Relaxed structures: SnSi5

In SnSi5, every Sn atom was replaced by C, Ge or Pb. Each began in the structure of SnSi5, and the atoms and the lattice relaxed within its symmetry.

SnSi5 (P3m1), relaxed in LDA (CP2K):
{"group": "P3m1", "cell": {"a": 3.931, "c": 9.66}, "sites": [["Si", "1a", 0, 0, 0.1508], ["Si", "1b", "1/3", "2/3", 0.5173], ["Si", "1b", "1/3", "2/3", 0.7576], ["Si", "1c", "2/3", "1/3", 0.0753], ["Si", "1c", "2/3", "1/3", 0.8333], ["Sn", "1a", 0, 0, 0.4157]]}

PbSi5 (P3m1), relaxed in LDA (CP2K):
{"group": "P3m1", "cell": {"a": 3.952, "c": 9.737}, "sites": [["Pb", "1a", 0, 0, 0.4144], ["Si", "1a", 0, 0, 0.1468], ["Si", "1b", "1/3", "2/3", 0.5218], ["Si", "1b", "1/3", "2/3", 0.7597], ["Si", "1c", "2/3", "1/3", 0.0738], ["Si", "1c", "2/3", "1/3", 0.8335]]}

GeSi5 (P3m1), held on the lattice of SnSi5, relaxed in PBEsol (VASP):
{"group": "P3m1", "cell": {"a": 3.967, "c": 9.763}, "sites": [["Ge", "1a", 0, 0, 0.4169], ["Si", "1a", 0, 0, 0.1633], ["Si", "1b", "1/3", "2/3", 0.5038], ["Si", "1b", "1/3", "2/3", 0.7512], ["Si", "1c", "2/3", "1/3", 0.0815], ["Si", "1c", "2/3", "1/3", 0.8334]]}

GeSi5 (P3m1), held on the lattice of SnSi5, relaxed in LDA (CP2K):
{"group": "P3m1", "cell": {"a": 3.931, "c": 9.656}, "sites": [["Ge", "1a", 0, 0, 0.4171], ["Si", "1a", 0, 0, 0.1636], ["Si", "1b", "1/3", "2/3", 0.5034], ["Si", "1b", "1/3", "2/3", 0.751], ["Si", "1c", "2/3", "1/3", 0.0817], ["Si", "1c", "2/3", "1/3", 0.8333]]}
